Relaxed structures: Cd2AsBr

Sheets with different numbers of (0001) layers were taken from layered Cd2AsBr, stacked as in the bulk. Indices refer to the conventional cell of the ordered crystal (R3m). Each sheet stands free in vacuum, and its atoms and in-plane lattice relaxed.

A sheet of Cd2AsBr (R3m), 1 layer, relaxed in PBE+D3(BJ) (VASP):
4
Lattice="4.461 0 0 -2.2305 3.8633 0 0 0 17.0407" pbc="T T F"
As 2.23 1.288 6.626
Cd 0 2.576 6.617
Cd 2.23 1.288 9.198
Br 0 0 10.48

A sheet of Cd2AsBr (R3m), 2 layers, relaxed in PBE+D3(BJ) (VASP):
8
Lattice="4.4665 0 0 -2.2333 3.8681 0 0 0 24.483" pbc="T T F"
As 2.233 1.289 6.78
Cd 0 2.579 6.782
Cd 2.233 1.289 9.347
Br 0 0 10.621
Cd 0 0 13.86
As 0 2.579 13.938
Cd 0 2.579 16.501
Br 2.233 1.289 17.782

A sheet of Cd2AsBr (R3m), 3 layers, relaxed in PBE+D3(BJ) (VASP):
12
Lattice="4.4678 0 0 -2.2339 3.8692 0 0 0 31.9253" pbc="T T F"
As 2.234 1.29 6.937
Cd 0 2.579 6.936
Cd 2.234 1.29 9.502
Br 0 0 10.779
Cd 0 0 14.011
As 0 2.579 14.082
Cd 0 2.579 16.635
Br 2.234 1.29 17.926
Cd 2.234 1.29 21.109
As 0 0 21.251
Cd 0 0 23.814
Br 0 2.579 25.086

A sheet of Cd2AsBr (R3m), 4 layers, relaxed in PBE+D3(BJ) (VASP):
16
Lattice="4.4697 0 0 -2.2348 3.8708 0 0 0 39.3676" pbc="T T F"
As 2.235 1.29 7.102
Cd 0 2.581 7.104
Cd 2.235 1.29 9.667
Br 0 0 10.944
Cd 0 0 14.166
As 0 2.581 14.238
Cd 0 2.581 16.79
Br 2.235 1.29 18.082
Cd 2.235 1.29 21.271
As 0 0 21.376
Cd 0 0 23.927
Br 0 2.581 25.22
Cd 0 2.581 28.397
As 2.235 1.29 28.539
Cd 2.235 1.29 31.1
Br 0 0 32.375
